Relaxed structures: MgSiO3

In MgSiO3, one O atom in 18 (site 3 of 3) was replaced by N, F or Cl. All runs used one cell of 30 atoms, in which the atoms and the lattice relaxed.

N substituting for O (site 3 of 3) in MgSiO3 (C2/m), 1 in 18, spin-polarized, relaxed in PBEsol (VASP):
30
Lattice="1.1924 2.9066 -5.5104 -6.2523 -1.452 -0.239 -1.1941 5.8128 5.5099" pbc="T T T"
Si -0.227 2.905 -4.413
Mg -3.43 2.93 -3.891
O -1.408 2.912 -3.283
O -3.648 1.448 -2.413
O -3.647 4.374 -2.434
Mg -1.635 1.452 -1.806
Mg -1.62 4.362 -1.807
O -5.719 -0.002 -1.657
O -5.715 5.813 -1.653
O -5.704 2.911 -1.634
Si -4.863 1.45 -1.32
Si -4.854 4.364 -1.328
O -1.81 -0.009 -0.458
O -1.775 2.907 -0.464
O -1.792 5.82 -0.462
O -4.516 1.464 0.24
O -4.489 4.345 0.227
N -4.411 7.275 0.231
Si -1.4 2.905 1.091
Si -1.402 5.816 1.093
O -0.554 1.443 1.375
O -0.557 4.362 1.378
O -0.553 7.275 1.372
Mg -4.623 2.904 1.569
Mg -4.601 5.796 1.594
O -2.597 2.901 2.207
O -2.585 5.813 2.223
O -4.831 4.353 3.02
Mg -2.805 4.358 3.693
Si -6.035 4.362 4.118

F substituting for O (site 3 of 3) in MgSiO3 (C2/m), 1 in 18, relaxed in PBEsol (VASP):
30
Lattice="1.2225 2.9572 -5.4304 -6.2584 -1.4816 -0.2047 -1.2186 5.9154 5.4317" pbc="T T T"
Si -0.187 2.975 -4.343
Mg -3.443 3.009 -3.821
O -1.416 2.961 -3.265
O -3.639 1.49 -2.449
O -3.612 4.436 -2.362
Mg -1.614 1.494 -1.789
Mg -1.589 4.448 -1.72
O -5.725 0.121 -1.551
O -5.65 2.952 -1.55
O -5.726 5.798 -1.541
Si -4.805 1.506 -1.288
Si -4.819 4.407 -1.256
O -1.782 0.011 -0.473
O -1.826 2.947 -0.452
O -1.718 5.913 -0.365
F -4.602 7.403 0.071
O -4.386 1.459 0.26
O -4.439 4.434 0.298
Si -1.416 2.943 1.099
Si -1.325 5.909 1.205
O -0.555 1.476 1.372
O -0.528 4.361 1.382
O -0.517 7.47 1.377
Mg -4.604 2.936 1.587
Mg -4.647 5.881 1.6
O -2.603 2.939 2.225
O -2.653 5.928 2.182
O -4.843 4.422 3.055
Mg -2.834 4.407 3.698
Si -6.315 4.431 3.763

Cl substituting for O (site 3 of 3) in MgSiO3 (C2/m), 1 in 18, relaxed in PBEsol (VASP):
30
Lattice="1.2194 2.9749 -5.5296 -6.2819 -1.4908 -0.2175 -1.2129 5.9419 5.5269" pbc="T T T"
Si -0.203 2.997 -4.425
Mg -3.513 3.089 -3.755
O -1.416 3 -3.311
O -3.645 1.486 -2.41
O -3.627 4.499 -2.36
Mg -1.624 1.512 -1.813
O -5.766 0.132 -1.654
Mg -1.579 4.469 -1.743
O -5.663 2.968 -1.587
O -5.783 5.811 -1.64
Si -4.848 1.502 -1.282
Si -4.862 4.445 -1.279
O -1.723 0.022 -0.48
O -1.826 2.961 -0.445
O -1.684 5.926 -0.373
Cl -4.222 7.461 0.082
O -4.493 1.463 0.284
O -4.513 4.457 0.281
Si -1.433 2.955 1.114
Si -1.337 5.93 1.215
O -0.572 1.489 1.397
O -0.55 4.377 1.394
O -0.544 7.501 1.383
Mg -4.608 2.95 1.57
Mg -4.676 5.86 1.692
O -2.623 2.948 2.247
O -2.646 5.932 2.235
O -4.889 4.4 2.98
Si -6.413 4.439 3.607
Mg -2.854 4.412 3.771
